Relaxed structures: Ag4In2SnSb

Hydrostatic pressure was applied to Ag4In2SnSb. The atoms and the lattice relaxed at each pressure.

Ag4In2SnSb (Pmm2), relaxed in LAK (VASP) (doubtful: it relaxed to a cell whose proportions differ from the given one's by over 8%):
{"group": "Pmm2", "cell": {"a": 4.877, "b": 6.284, "c": 6.337}, "sites": [["Ag", "1b", 0, 0.5, 0.7273], ["Ag", "1c", 0.5, 0, 0.2783], ["Ag", "2g", 0, 0.2558, 0.1726], ["In", "2h", 0.5, 0.2478, 0.8478], ["Sb", "1d", 0.5, 0.5, 0.3417], ["Sn", "1a", 0, 0, 0.6119]]}

Ag4In2SnSb (Pmm2), relaxed in PBE+D3 (CP2K):
{"group": "Pmm2", "cell": {"a": 4.548, "b": 6.08, "c": 6.357}, "sites": [["Ag", "1b", 0, 0.5, 0.7183], ["Ag", "1c", 0.5, 0, 0.281], ["Ag", "2g", 0, 0.2632, 0.1552], ["In", "2h", 0.5, 0.2433, 0.8638], ["Sb", "1d", 0.5, 0.5, 0.3869], ["Sn", "1a", 0, 0, 0.5759]]}

Ag4In2SnSb (Pmm2), at 1.5 GPa, relaxed in PBE (VASP):
{"group": "Pmm2", "cell": {"a": 4.523, "b": 6.068, "c": 6.453}, "sites": [["Ag", "1b", 0, 0.5, 0.7241], ["Ag", "1c", 0.5, 0, 0.2767], ["Ag", "2g", 0, 0.2636, 0.1557], ["In", "2h", 0.5, 0.244, 0.866], ["Sb", "1d", 0.5, 0.5, 0.39], ["Sn", "1a", 0, 0, 0.5657]]}

Ag4In2SnSb (Pmm2), at 1.5 GPa, relaxed in PBE+D3 (CP2K):
{"group": "Pmm2", "cell": {"a": 4.54, "b": 6.029, "c": 6.28}, "sites": [["Ag", "1b", 0, 0.5, 0.7181], ["Ag", "1c", 0.5, 0, 0.2818], ["Ag", "2g", 0, 0.2619, 0.1543], ["In", "2h", 0.5, 0.2437, 0.8638], ["Sb", "1d", 0.5, 0.5, 0.3856], ["Sn", "1a", 0, 0, 0.5781]]}

Ag4In2SnSb (Pmm2), at 3 GPa, relaxed in PBE (VASP):
{"group": "Pmm2", "cell": {"a": 4.541, "b": 6.033, "c": 6.315}, "sites": [["Ag", "1b", 0, 0.5, 0.7239], ["Ag", "1c", 0.5, 0, 0.2795], ["Ag", "2g", 0, 0.2616, 0.1551], ["In", "2h", 0.5, 0.2443, 0.8638], ["Sb", "1d", 0.5, 0.5, 0.3872], ["Sn", "1a", 0, 0, 0.5715]]}

Ag4In2SnSb (Pmm2), at 3 GPa, relaxed in PBE+D3 (CP2K):
{"group": "Pmm2", "cell": {"a": 4.533, "b": 5.99, "c": 6.206}, "sites": [["Ag", "1b", 0, 0.5, 0.7181], ["Ag", "1c", 0.5, 0, 0.2827], ["Ag", "2g", 0, 0.261, 0.1541], ["In", "2h", 0.5, 0.2439, 0.8631], ["Sb", "1d", 0.5, 0.5, 0.3844], ["Sn", "1a", 0, 0, 0.5804]]}

Ag4In2SnSb (Pmm2), at 4.5 GPa, relaxed in PBE (VASP):
{"group": "Pmm2", "cell": {"a": 4.562, "b": 6.01, "c": 6.179}, "sites": [["Ag", "1b", 0, 0.5, 0.7211], ["Ag", "1c", 0.5, 0, 0.2838], ["Ag", "2g", 0, 0.2596, 0.1552], ["In", "2h", 0.5, 0.2447, 0.862], ["Sb", "1d", 0.5, 0.5, 0.3823], ["Sn", "1a", 0, 0, 0.5783]]}

Ag4In2SnSb (Pmm2), at 4.5 GPa, relaxed in PBE+D3 (CP2K):
{"group": "Pmm2", "cell": {"a": 4.529, "b": 5.956, "c": 6.135}, "sites": [["Ag", "1b", 0, 0.5, 0.7176], ["Ag", "1c", 0.5, 0, 0.2839], ["Ag", "2g", 0, 0.26, 0.1541], ["In", "2h", 0.5, 0.2444, 0.8624], ["Sb", "1d", 0.5, 0.5, 0.3827], ["Sn", "1a", 0, 0, 0.5829]]}

Ag4In2SnSb (Pmm2), at 6 GPa, relaxed in PBE (VASP):
{"group": "Pmm2", "cell": {"a": 4.559, "b": 5.981, "c": 6.1}, "sites": [["Ag", "1b", 0, 0.5, 0.7192], ["Ag", "1c", 0.5, 0, 0.2861], ["Ag", "2g", 0, 0.2586, 0.1551], ["In", "2h", 0.5, 0.2448, 0.8613], ["Sb", "1d", 0.5, 0.5, 0.3804], ["Sn", "1a", 0, 0, 0.5814]]}

Ag4In2SnSb (Pmm2), at 6 GPa, relaxed in LAK (VASP):
{"group": "Pmm2", "cell": {"a": 4.733, "b": 6.13, "c": 6.025}, "sites": [["Ag", "1b", 0, 0.5, 0.7098], ["Ag", "1c", 0.5, 0, 0.291], ["Ag", "2g", 0, 0.2562, 0.1628], ["In", "2h", 0.5, 0.247, 0.8518], ["Sb", "1d", 0.5, 0.5, 0.361], ["Sn", "1a", 0, 0, 0.6089]]}

Ag4In2SnSb (Pmm2), at 6 GPa, relaxed in PBE+D3 (CP2K):
{"group": "Pmm2", "cell": {"a": 4.529, "b": 5.931, "c": 6.058}, "sites": [["Ag", "1b", 0, 0.5, 0.717], ["Ag", "1c", 0.5, 0, 0.2853], ["Ag", "2g", 0, 0.259, 0.1543], ["In", "2h", 0.5, 0.2446, 0.8614], ["Sb", "1d", 0.5, 0.5, 0.3805], ["Sn", "1a", 0, 0, 0.5858]]}
